Trigonal CsAuCl6 from first principles

This crystal was built from CsAuF6 (R-3) by replacing F by Cl.

How was it computed?
The geometry is from r2SCAN (500 eV cutoff) under symmetry constraints. Single-point runs followed with the hybrid HSE06. Values from PBEsol follow a separate relaxation.

Computing times, on virtual CPUs of a shared AMD EPYC server
Method | k-points | One run
r2SCAN | 4×4×4 | 26 s on 1 CPU
PBEsol | 4×4×4 | 15 s on 1 CPU
r2SCAN+D3(BJ)-ATM | 4×4×4 | 15 s on 1 CPU
HSE06 | 2×2×2 | 24 s on 1 CPU
One run is the wall time to compute the 8-atom cell from scratch, at fixed geometry with those k-points, plus any analysis of its bands, orbitals and charges, which differs between methods.

A machine-learned potential finds that this structure, once disturbed, distorts and gains at least 25 meV per atom.

Where are the atoms?
The crystal is trigonal (R-3). Its primitive cell in POSCAR format:
CsAuCl6
1.0
0 -2.9481 5.5352
-4.7937 -2.9481 -2.7676
4.7937 -2.9481 -2.7676
Cl Cs Au
6 1 1
Direct
0.7024 0.8239 0.4352
0.2976 0.1761 0.5648
0.4352 0.7024 0.8239
0.5648 0.2976 0.1761
0.8239 0.4352 0.7024
0.1761 0.5648 0.2976
0 0 0
0.5 0.5 0.5

Au has 6 Cl at 2.34 Å.

What does the calculation predict?
Property | r2SCAN | HSE06 | PBEsol
Band gap (eV) | 1.39 | 2.35 | 1.19
Formation energy (eV/atom) | −0.791 | n/a | −0.685
Volume per atom (Å³) | 29.33 | n/a | 28.29
Mean static permittivity | 6.0 | n/a | n/a
Mean electronic permittivity | 3.95 | n/a | n/a
Highest TO phonon at Γ (cm⁻¹) | 327 | n/a | 328

In r2SCAN the gap is nearly direct; the valence edge is mainly Cl p; the conduction edge is mainly Cl p and Au d.

What is known of its stability?
At 0 K, r2SCAN finds no imaginary vibration at the zone centre, though PBEsol finds almost no stiffness against one strain.